Computed properties of ZrMo3Se6Te2 (P3m1)

This crystal was modelled from HfPt3Se6Te2 (P3m1; itself made from PtSe2 by substitution) by replacing Hf by Zr, then replacing Pt by Mo.

Method
Structure relaxed by r2SCAN+rVV10 in the program VASP. Also run on that structure: the hybrid HSE06 (VASP). Relaxed separately: rev-vdW-DF2 (VASP).

Computing times, on virtual CPUs of a shared Intel Xeon server
Method | k-points | One run
r2SCAN+rVV10 (VASP) | 9×9×2 | 4.5 min on 16 CPUs
rev-vdW-DF2 (VASP) | 9×9×2 | 4.4 min on 8 CPUs
MS-PBEl (VASP) | 9×9×2 | 6.8 min on 2 CPUs
HSE06 (VASP) | 8×8×2 | 24 min on 16 CPUs
One run is the wall time to compute the 12-atom cell from scratch, at fixed geometry with those k-points, plus any analysis of its bands, orbitals and charges, which differs between methods. HSE06 (VASP) takes its exact exchange from every second k-point along each axis.

The cell's proportions changed by 31% as it relaxed. A machine-learned potential finds that this structure, once disturbed, distorts and gains at least 105 meV per atom. HSE06 tends to make a metal's bands too wide and its moments too large, so a GGA is often nearer to measurement. The density of states is a broadened average over interpolated bands, and can be 20% or more from the value at the Fermi level itself.

Properties
Property | r2SCAN+rVV10 | HSE06 | rev-vdW-DF2
Formation energy (eV/atom) | −0.617 | n/a | −0.544
Volume per atom (Å³) | 22.84 | n/a | 22.34
Density of states within 0.4 eV of E_F (states/eV per atom) | 0.51 | 0.27 | 0.54

It has no band gap in r2SCAN+rVV10, and the states at the Fermi level are mainly Mo d and Se p. It has none in HSE06 either.

Structure
The crystal is trigonal (P3m1). Its primitive cell in POSCAR format:
ZrMo3Se6Te2
1.0
3.5067 0 0
-1.7533 3.0369 0
0 0 25.7328
Se Te Zr Mo
6 2 1 3
Direct
0.6667 0.3333 0.1807
0.3333 0.6667 0.0658
0.3333 0.6667 0.313
0.6667 0.3333 0.684
0.3333 0.6667 0.5708
0.3333 0.6667 0.807
0.6667 0.3333 0.4378
0.6667 0.3333 0.9328
0 0 0.2468
0 0 0.0054
0 0 0.5106
0 0 0.7454